Orthorhombic Rb4Al3In3 from first principles

Rb4Al3In3 was derived from Rb2In3 (I4/mmm) by replacing 50% of the In by Al in an ordered pattern.

The geometry is from HSE06 (VASP, 450 eV cutoff) under symmetry constraints. Single-point runs followed with G0W0@HSE06 (VASP). Values from r2SCAN (VASP) and the machine-learned potential MACE-MPA-0 follow a separate relaxation.

Computing times, on virtual CPUs of a shared Intel Xeon server
Method | k-points | One run
HSE06 (VASP) | 3×3×3 | 9.5 min on 16 CPUs
r2SCAN (VASP) | 5×5×5 | 5.2 min on 2 CPUs
r2SCAN+D3(BJ) (VASP) | 5×5×5 | 9.4 min on 2 CPUs
TM (VASP) | 5×5×5 | 40 min on 2 CPUs
TPSSh (VASP) | 3×3×3 | 3.4 min on 16 CPUs
G0W0@HSE06 (VASP) | 2×2×2 | 29 min on 16 CPUs
evGW0@r2SCAN (VASP) | 2×2×2 | 23 min on 16 CPUs
MACE-MPA-0 | n/a | under 1 s on 1 CPU
One run is the wall time to compute the 10-atom cell from scratch, at fixed geometry with those k-points, plus any analysis of its bands, orbitals and charges, which differs between methods. Semilocal runs correct the energies, forces and stresses of HSE06 (VASP) for a coarse k-mesh, and a single run's time leaves them out.

The G0W0@HSE06 gap is rough, as its basis and k-mesh aren't fully converged. The HSE06 k-mesh is coarse, which can put its gap about 0.05 eV off.

The crystal is orthorhombic (Imm2). Its primitive cell in JSON:
{"lattice_angstrom": [[0.0, -6.6496, 0.0], [-6.7911, 0.0, 0.0], [3.3956, -3.3248, -7.8793]], "species": ["Rb", "Rb", "Rb", "Rb", "Al", "Al", "Al", "In", "In", "In"], "fractional": [[0.7445, 0.7514, 0.5028], [0.2473, 0.2486, 0.4972], [0.3879, 0.6127, 0.2254], [0.6133, 0.3873, 0.7746], [0.1279, 0.8637, 0.7274], [0.8552, 0.1363, 0.2726], [0.7179, 0.0, 0.0], [0.9982, 0.7074, 0.0], [0.9982, 0.2926, 0.0], [0.3096, 0.0, 0.0]]}

Method | Band gap (eV) | Formation energy (eV/atom) | Volume per atom (Å³)
HSE06 | 0.34 | −0.035 | 35.58
G0W0@HSE06 | 0.45 | n/a | n/a
r2SCAN | 0.14 | −0.099 | 35.41
MACE-MPA-0 | n/a | 0.016 | 36.40

In HSE06 the conduction edge is mainly In p. The self-consistent evGW0@r2SCAN in the program VASP gives a band gap of 0.41 eV.

At 0 K, MACE-MPA-0 finds a vibration that is very soft or unstable.